Relaxed structures: BiSbTe3

Biaxial strain was applied to BiSbTe3 in the (001) plane. Positive strain is tensile. Indices refer to the conventional cell of the ordered crystal (P21/m). On the hexagonal axes of the simpler crystal in which Sb and Bi aren't told apart, (001) is of the type {0001}. The atoms and the rest of the lattice relaxed, so that the only stress is the imposed one.

BiSbTe3 (P21/m), relaxed in PBE+D3(BJ) (GPAW):
{"group": "P2_1/m", "cell": {"a": 7.482, "b": 4.308, "c": 10.476, "beta": 103.22}, "sites": [["Bi", "2e", 0.1442, 0.75, 0.19], ["Sb", "2e", 0.349, 0.75, 0.7984], ["Te", "2e", 0.0279, 0.25, 0.3635], ["Te", "2e", 0.2572, 0.25, 0.9963], ["Te", "2e", 0.4595, 0.25, 0.6347]]}

BiSbTe3 (P21/m), relaxed in LDA (VASP):
{"group": "P2_1/m", "cell": {"a": 7.465, "b": 4.294, "c": 10.373, "beta": 103.25}, "sites": [["Bi", "2e", 0.1442, 0.75, 0.1911], ["Sb", "2e", 0.3502, 0.75, 0.7992], ["Te", "2e", 0.0271, 0.25, 0.3641], ["Te", "2e", 0.2564, 0.25, 0.9967], ["Te", "2e", 0.4603, 0.25, 0.6342]]}

BiSbTe3 (P21/m), -1% biaxial strain in the (001) plane, relaxed in PBE+D3(BJ) (GPAW):
{"group": "P2_1/m", "cell": {"a": 7.409, "b": 4.266, "c": 10.577, "beta": 102.88}, "sites": [["Bi", "2e", 0.1438, 0.75, 0.1893], ["Sb", "2e", 0.3496, 0.75, 0.7985], ["Te", "2e", 0.0275, 0.25, 0.3629], ["Te", "2e", 0.2578, 0.25, 0.9959], ["Te", "2e", 0.4607, 0.25, 0.635]]}

BiSbTe3 (P21/m), -1% biaxial strain in the (001) plane, relaxed in LDA (VASP):
{"group": "P2_1/m", "cell": {"a": 7.391, "b": 4.25, "c": 10.488, "beta": 102.88}, "sites": [["Bi", "2e", 0.1439, 0.75, 0.191], ["Sb", "2e", 0.3512, 0.75, 0.8002], ["Te", "2e", 0.0259, 0.25, 0.3633], ["Te", "2e", 0.2565, 0.25, 0.9965], ["Te", "2e", 0.4613, 0.25, 0.6349]]}

BiSbTe3 (P21/m), -0.5% biaxial strain in the (001) plane, relaxed in PBE+D3(BJ) (GPAW):
{"group": "P2_1/m", "cell": {"a": 7.446, "b": 4.288, "c": 10.524, "beta": 103.05}, "sites": [["Bi", "2e", 0.144, 0.75, 0.1897], ["Sb", "2e", 0.3493, 0.75, 0.7984], ["Te", "2e", 0.0277, 0.25, 0.3632], ["Te", "2e", 0.2575, 0.25, 0.9961], ["Te", "2e", 0.4601, 0.25, 0.6348]]}

BiSbTe3 (P21/m), -0.5% biaxial strain in the (001) plane, relaxed in LDA (VASP):
{"group": "P2_1/m", "cell": {"a": 7.428, "b": 4.271, "c": 10.432, "beta": 103.07}, "sites": [["Bi", "2e", 0.1441, 0.75, 0.1911], ["Sb", "2e", 0.3507, 0.75, 0.7998], ["Te", "2e", 0.0266, 0.25, 0.3637], ["Te", "2e", 0.2565, 0.25, 0.9966], ["Te", "2e", 0.4608, 0.25, 0.6346]]}

BiSbTe3 (P21/m), +0.5% biaxial strain in the (001) plane, relaxed in PBE+D3(BJ) (GPAW):
{"group": "P2_1/m", "cell": {"a": 7.521, "b": 4.331, "c": 10.419, "beta": 103.39}, "sites": [["Bi", "2e", 0.1443, 0.75, 0.1903], ["Sb", "2e", 0.3488, 0.75, 0.7982], ["Te", "2e", 0.0279, 0.25, 0.3637], ["Te", "2e", 0.2569, 0.25, 0.9964], ["Te", "2e", 0.459, 0.25, 0.6345]]}

BiSbTe3 (P21/m), +0.5% biaxial strain in the (001) plane, relaxed in LDA (VASP):
{"group": "P2_1/m", "cell": {"a": 7.503, "b": 4.314, "c": 10.316, "beta": 103.44}, "sites": [["Bi", "2e", 0.1443, 0.75, 0.1913], ["Sb", "2e", 0.3497, 0.75, 0.7987], ["Te", "2e", 0.0276, 0.25, 0.3645], ["Te", "2e", 0.2564, 0.25, 0.9968], ["Te", "2e", 0.4598, 0.25, 0.6337]]}

BiSbTe3 (P21/m), +1% biaxial strain in the (001) plane, relaxed in PBE+D3(BJ) (GPAW):
{"group": "P2_1/m", "cell": {"a": 7.558, "b": 4.353, "c": 10.366, "beta": 103.55}, "sites": [["Bi", "2e", 0.1445, 0.75, 0.1906], ["Sb", "2e", 0.3485, 0.75, 0.7981], ["Te", "2e", 0.028, 0.25, 0.3639], ["Te", "2e", 0.2566, 0.25, 0.9966], ["Te", "2e", 0.4585, 0.25, 0.6343]]}

BiSbTe3 (P21/m), +1% biaxial strain in the (001) plane, relaxed in LDA (VASP):
{"group": "P2_1/m", "cell": {"a": 7.54, "b": 4.336, "c": 10.258, "beta": 103.61}, "sites": [["Bi", "2e", 0.1444, 0.75, 0.1914], ["Sb", "2e", 0.3493, 0.75, 0.7982], ["Te", "2e", 0.028, 0.25, 0.3648], ["Te", "2e", 0.2562, 0.25, 0.9968], ["Te", "2e", 0.4594, 0.25, 0.6332]]}

BiSbTe3 (P21/m), +1% biaxial strain in the (001) plane, other dimensions held, relaxed in PBE+D3(BJ) (GPAW):
{"group": "P2_1/m", "cell": {"a": 7.558, "b": 4.353, "c": 10.476, "beta": 103.35}, "sites": [["Bi", "2e", 0.1437, 0.75, 0.1895], ["Sb", "2e", 0.3491, 0.75, 0.7995], ["Te", "2e", 0.0266, 0.25, 0.3615], ["Te", "2e", 0.2564, 0.25, 0.9967], ["Te", "2e", 0.4598, 0.25, 0.6372]]}

BiSbTe3 (P21/m), +1% biaxial strain in the (001) plane, other dimensions held, relaxed in LDA (VASP):
{"group": "P2_1/m", "cell": {"a": 7.54, "b": 4.336, "c": 10.381, "beta": 103.38}, "sites": [["Bi", "2e", 0.1436, 0.75, 0.1905], ["Sb", "2e", 0.3503, 0.75, 0.8003], ["Te", "2e", 0.0257, 0.25, 0.3619], ["Te", "2e", 0.2557, 0.25, 0.9971], ["Te", "2e", 0.4608, 0.25, 0.6369]]}
